Relaxed structures: CuGaO2

In CuGaO2, every Ga atom was replaced by Al, Sc or In. Each began in the structure of CuGaO2, and the atoms and the lattice relaxed within its symmetry.

CuGaO2 (P63/mmc), relaxed in PBEsol (VASP):
{"group": "P6_3/mmc", "cell": {"a": 2.974, "c": 11.43}, "sites": [["Cu", "2c", "1/3", "2/3", 0.25], ["Ga", "2a", 0, 0, 0], ["O", "4f", "1/3", "2/3", 0.0886]]}

CuGaO2 (P63/mmc), relaxed in AM05 (SIESTA):
{"group": "P6_3/mmc", "cell": {"a": 2.984, "c": 11.477}, "sites": [["Cu", "2c", "1/3", "2/3", 0.25], ["Ga", "2a", 0, 0, 0], ["O", "4f", "1/3", "2/3", 0.0888]]}

CuAlO2 (P63/mmc), relaxed in AM05 (SIESTA):
{"group": "P6_3/mmc", "cell": {"a": 2.857, "c": 11.32}, "sites": [["Al", "2a", 0, 0, 0], ["Cu", "2c", "1/3", "2/3", 0.25], ["O", "4f", "1/3", "2/3", 0.0857]]}

CuInO2 (P63/mmc), relaxed in AM05 (SIESTA):
{"group": "P6_3/mmc", "cell": {"a": 3.329, "c": 11.598}, "sites": [["Cu", "2c", "1/3", "2/3", 0.25], ["In", "2a", 0, 0, 0], ["O", "4f", "1/3", "2/3", 0.0919]]}

CuAlO2 (P63/mmc), held on the lattice of CuGaO2, relaxed in PBEsol (VASP):
{"group": "P6_3/mmc", "cell": {"a": 2.974, "c": 11.43}, "sites": [["Al", "2a", 0, 0, 0], ["Cu", "2c", "1/3", "2/3", 0.25], ["O", "4f", "1/3", "2/3", 0.0842]]}

CuAlO2 (P63/mmc), held on the lattice of CuGaO2, relaxed in AM05 (SIESTA):
{"group": "P6_3/mmc", "cell": {"a": 2.984, "c": 11.476}, "sites": [["Al", "2a", 0, 0, 0], ["Cu", "2c", "1/3", "2/3", 0.25], ["O", "4f", "1/3", "2/3", 0.0843]]}
